Relaxed structures: W2GeSi3

Biaxial strain was applied to W2GeSi3 in the (001) plane. Positive strain is tensile. Indices refer to the conventional cell of the ordered crystal (Amm2). On the tetragonal axes of the simpler crystal in which Si and Ge aren't told apart, (001) is of the type {001}. The atoms and the rest of the lattice relaxed, so that the only stress is the imposed one.

W2GeSi3 (Amm2), -0.75% biaxial strain in the (001) plane, relaxed in PBEsol (VASP):
{"group": "Amm2", "cell": {"a": 4.534, "b": 4.535, "c": 7.934}, "sites": [["Ge", "2a", 0, 0, 0.6669], ["Si", "2a", 0, 0, 0.3347], ["Si", "2b", 0.5, 0, 0.1646], ["Si", "2b", 0.5, 0, 0.8371], ["W", "2a", 0, 0, 0.0008], ["W", "2b", 0.5, 0, 0.4959]]}

W2GeSi3 (Amm2), -1.5% biaxial strain in the (001) plane, relaxed in PBEsol (VASP):
{"group": "Amm2", "cell": {"a": 4.5, "b": 4.501, "c": 7.96}, "sites": [["Ge", "2a", 0, 0, 0.6672], ["Si", "2a", 0, 0, 0.3346], ["Si", "2b", 0.5, 0, 0.1648], ["Si", "2b", 0.5, 0, 0.8369], ["W", "2a", 0, 0, 0.0009], ["W", "2b", 0.5, 0, 0.4956]]}

W2GeSi3 (Amm2), -2.25% biaxial strain in the (001) plane, relaxed in PBEsol (VASP):
{"group": "Amm2", "cell": {"a": 4.466, "b": 4.467, "c": 7.99}, "sites": [["Ge", "2a", 0, 0, 0.6675], ["Si", "2a", 0, 0, 0.3345], ["Si", "2b", 0.5, 0, 0.165], ["Si", "2b", 0.5, 0, 0.8367], ["W", "2a", 0, 0, 0.001], ["W", "2b", 0.5, 0, 0.4953]]}

W2GeSi3 (Amm2), -2.25% biaxial strain in the (001) plane, other dimensions held, relaxed in PBEsol (VASP):
{"group": "Amm2", "cell": {"a": 4.466, "b": 4.467, "c": 7.91}, "sites": [["Ge", "2a", 0, 0, 0.6675], ["Si", "2a", 0, 0, 0.3342], ["Si", "2b", 0.5, 0, 0.1652], ["Si", "2b", 0.5, 0, 0.8364], ["W", "2a", 0, 0, 0.0008], ["W", "2b", 0.5, 0, 0.4958]]}
